Relaxed structures: BaB2HfO6

In BaB2HfO6, one Hf atom in 4 was replaced by Sc, Ti or Bi. All runs used one cell of 40 atoms, in which the atoms and the lattice relaxed.

Sc substituting for Hf in BaB2HfO6 (R-3), 1 in 4, spin-polarized, relaxed in r2SCAN (VASP):
{"group": "R-3", "cell": {"a": 10.352, "c": 16.768}, "sites": [["B", "6c", 0, 0, 0.2626], ["B", "18f", 0.0001, 0.5014, 0.7393], ["Ba", "3b", 0, 0, 0.5], ["Ba", "9d", 0, 0.5, 0.5], ["Hf", "9e", 0, 0.5, 0], ["O", "18f", 0.0135, 0.2774, 0.5917], ["O", "18f", 0.0167, 0.7812, 0.5945], ["O", "18f", 0.0497, 0.8996, 0.2613], ["O", "18f", 0.073, 0.184, 0.0759], ["Sc", "3a", 0, 0, 0]]}

Sc substituting for Hf in BaB2HfO6 (R-3), 1 in 4, spin-polarized, relaxed in PBEsol (VASP):
{"group": "R-3", "cell": {"a": 10.312, "c": 16.691}, "sites": [["B", "6c", 0, 0, 0.2622], ["B", "18f", 0.0004, 0.5011, 0.7394], ["Ba", "3b", 0, 0, 0.5], ["Ba", "9d", 0, 0.5, 0.5], ["Hf", "9e", 0, 0.5, 0], ["O", "18f", 0.0139, 0.2817, 0.5918], ["O", "18f", 0.0162, 0.7847, 0.5939], ["O", "18f", 0.0466, 0.8962, 0.2609], ["O", "18f", 0.068, 0.1834, 0.0758], ["Sc", "3a", 0, 0, 0]]}

Ti substituting for Hf in BaB2HfO6 (R-3), 1 in 4, relaxed in r2SCAN (VASP):
{"group": "R-3", "cell": {"a": 10.262, "c": 16.721}, "sites": [["B", "6c", 0, 0, 0.2602], ["B", "18f", 0.0055, 0.5012, 0.7359], ["Ba", "3b", 0, 0, 0.5], ["Ba", "9d", 0, 0.5, 0.5], ["Hf", "9e", 0, 0.5, 0], ["O", "18f", 0.0165, 0.7805, 0.5924], ["O", "18f", 0.0194, 0.2878, 0.5958], ["O", "18f", 0.0535, 0.9016, 0.2587], ["O", "18f", 0.0598, 0.1763, 0.0689], ["Ti", "3a", 0, 0, 0]]}

Ti substituting for Hf in BaB2HfO6 (R-3), 1 in 4, relaxed in PBEsol (VASP):
{"group": "R-3", "cell": {"a": 10.229, "c": 16.643}, "sites": [["B", "6c", 0, 0, 0.2598], ["B", "18f", 0.0057, 0.5013, 0.7362], ["Ba", "3b", 0, 0, 0.5], ["Ba", "9d", 0, 0.5, 0.5], ["Hf", "9e", 0, 0.5, 0], ["O", "18f", 0.0163, 0.7832, 0.592], ["O", "18f", 0.0191, 0.2907, 0.5955], ["O", "18f", 0.0506, 0.8984, 0.2583], ["O", "18f", 0.0567, 0.1759, 0.0689], ["Ti", "3a", 0, 0, 0]]}

Bi substituting for Hf in BaB2HfO6 (R-3), 1 in 4, spin-polarized, relaxed in r2SCAN (VASP):
{"group": "R-3", "cell": {"a": 10.33, "c": 17.276}, "sites": [["B", "6c", 0, 0, 0.2642], ["B", "18f", 0.0043, 0.5033, 0.2622], ["Ba", "3b", 0, 0, 0.5], ["Ba", "9d", 0, 0.5, 0.5], ["Bi", "3a", 0, 0, 0], ["Hf", "9e", 0, 0.5, 0], ["O", "18f", 0.0143, 0.7923, 0.5949], ["O", "18f", 0.0181, 0.2905, 0.5977], ["O", "18f", 0.0468, 0.8964, 0.2626], ["O", "18f", 0.0581, 0.19, 0.0796]]}

Bi substituting for Hf in BaB2HfO6 (R-3), 1 in 4, spin-polarized, relaxed in PBEsol (VASP):
{"group": "R-3", "cell": {"a": 10.298, "c": 17.215}, "sites": [["B", "6c", 0, 0, 0.2639], ["B", "18f", 0.0045, 0.5034, 0.2622], ["Ba", "3b", 0, 0, 0.5], ["Ba", "9d", 0, 0.5, 0.5], ["Bi", "3a", 0, 0, 0], ["Hf", "9e", 0, 0.5, 0], ["O", "18f", 0.0141, 0.7951, 0.5948], ["O", "18f", 0.018, 0.2931, 0.5975], ["O", "18f", 0.0445, 0.8938, 0.2622], ["O", "18f", 0.0551, 0.1904, 0.0797]]}
